Relaxed structures: CsSbTe2

Shear strain was applied to CsSbTe2 between [0001] and [11-20]. The strain is the decrease of the right angle between them, in hundredths of a radian. Indices refer to the conventional cell of the ordered crystal (R3m). Only the atoms relaxed in the strained cells.

CsSbTe2 (R3m), relaxed in HSE06 (VASP):
{"group": "R3m", "cell": {"a": 4.511, "c": 26.798}, "sites": [["Cs", "3a", 0, 0, 0.0001], ["Sb", "3a", 0, 0, 0.1675], ["Te", "3a", 0, 0, 0.563], ["Te", "3a", 0, 0, 0.7718]]}

CsSbTe2 (R3m), relaxed in LDA (SIESTA):
{"group": "R3m", "cell": {"a": 4.451, "c": 26.111}, "sites": [["Cs", "3a", 0, 0, 0], ["Sb", "3a", 0, 0, 0.1675], ["Te", "3a", 0, 0, 0.5658], ["Te", "3a", 0, 0, 0.769]]}

CsSbTe2 (R3m), +1.2% shear strain between [0001] and [11-20], relaxed in HSE06 (VASP):
4
Lattice="0.0136 2.2558 -3.9071 0.0272 4.5115 0 8.9192 -2.2024 -1.3024" pbc="T T T"
Cs 0.015 2.254 -3.905
Sb 4.502 2.281 -3.908
Te 6.154 0.023 -2.605
Te 2.831 2.29 -1.303

CsSbTe2 (R3m), +1.2% shear strain between [0001] and [11-20], relaxed in PBEsol (VASP):
4
Lattice="0.0134 2.237 -3.8745 0.0268 4.4739 0 8.8066 -2.184 -1.2915" pbc="T T T"
Cs 0.017 2.235 -3.873
Sb 4.444 2.263 -3.875
Te 6.108 0.023 -2.584
Te 2.761 2.27 -1.292

CsSbTe2 (R3m), +1.2% shear strain between [0001] and [11-20], relaxed in r2SCAN (VASP):
4
Lattice="0.0137 2.2663 -3.9254 0.0273 4.5327 0 8.9633 -2.2127 -1.3085" pbc="T T T"
Cs 0.017 2.265 -3.924
Sb 4.523 2.292 -3.926
Te 6.198 0.023 -2.617
Te 2.83 2.3 -1.309

CsSbTe2 (R3m), +1.2% shear strain between [0001] and [11-20], relaxed in LDA (SIESTA):
4
Lattice="0.0132 2.2254 -3.8545 0.0265 4.4508 0 8.691 -2.1728 -1.2849" pbc="T T T"
Sb 4.388 2.251 -3.855
Cs 0.039 6.674 -3.853
Te 6.071 0.023 -2.57
Te 2.685 2.258 -1.285

CsSbTe2 (R3m), +2.4% shear strain between [0001] and [11-20], relaxed in HSE06 (VASP):
4
Lattice="0.0272 2.2558 -3.9071 0.0544 4.5115 0 8.9056 -2.149 -1.3024" pbc="T T T"
Cs 0.028 2.253 -3.901
Sb 4.515 2.306 -3.909
Te 6.153 0.045 -2.607
Te 2.846 2.324 -1.305

CsSbTe2 (R3m), +2.4% shear strain between [0001] and [11-20], relaxed in PBEsol (VASP):
4
Lattice="0.0268 2.237 -3.8745 0.0537 4.4739 0 8.7932 -2.1311 -1.2915" pbc="T T T"
Cs 0.031 2.234 -3.868
Sb 4.458 2.289 -3.877
Te 6.108 0.045 -2.585
Te 2.775 2.303 -1.294

CsSbTe2 (R3m), +2.4% shear strain between [0001] and [11-20], relaxed in r2SCAN (VASP):
4
Lattice="0.0273 2.2663 -3.9254 0.0546 4.5327 0 8.9496 -2.1591 -1.3085" pbc="T T T"
Cs 0.031 2.264 -3.919
Sb 4.537 2.318 -3.928
Te 6.197 0.046 -2.619
Te 2.844 2.333 -1.311

CsSbTe2 (R3m), +2.4% shear strain between [0001] and [11-20], relaxed in LDA (SIESTA):
4
Lattice="0.0265 2.2254 -3.8545 0.053 4.4508 0 8.6777 -2.1201 -1.2849" pbc="T T T"
Sb 4.401 2.278 -3.856
Cs 0.079 6.671 -3.849
Te 6.07 0.046 -2.572
Te 2.699 2.29 -1.287

CsSbTe2 (R3m), +3.6% shear strain between [0001] and [11-20], relaxed in HSE06 (VASP):
4
Lattice="0.0408 2.2558 -3.9071 0.0816 4.5115 0 8.892 -2.0957 -1.3024" pbc="T T T"
Cs 0.041 2.251 -3.893
Sb 4.529 2.332 -3.912
Te 6.152 0.068 -2.609
Te 2.861 2.358 -1.307

CsSbTe2 (R3m), +3.6% shear strain between [0001] and [11-20], relaxed in PBEsol (VASP):
4
Lattice="0.0403 2.237 -3.8745 0.0805 4.4739 0 8.7797 -2.0782 -1.2915" pbc="T T T"
Cs 0.044 2.232 -3.86
Sb 4.471 2.315 -3.88
Te 6.107 0.067 -2.588
Te 2.79 2.336 -1.296

CsSbTe2 (R3m), +3.6% shear strain between [0001] and [11-20], relaxed in r2SCAN (VASP):
4
Lattice="0.041 2.2663 -3.9254 0.082 4.5327 0 8.9359 -2.1055 -1.3085" pbc="T T T"
Cs 0.044 2.262 -3.911
Sb 4.55 2.343 -3.931
Te 6.196 0.069 -2.621
Te 2.859 2.367 -1.313

CsSbTe2 (R3m), +3.6% shear strain between [0001] and [11-20], relaxed in LDA (SIESTA):
4
Lattice="0.0397 2.2254 -3.8545 0.0795 4.4508 0 8.6645 -2.0675 -1.2849" pbc="T T T"
Cs 8.703 0.15 -5.126
Sb 4.414 2.305 -3.859
Te 6.069 0.069 -2.574
Te 2.714 2.322 -1.29
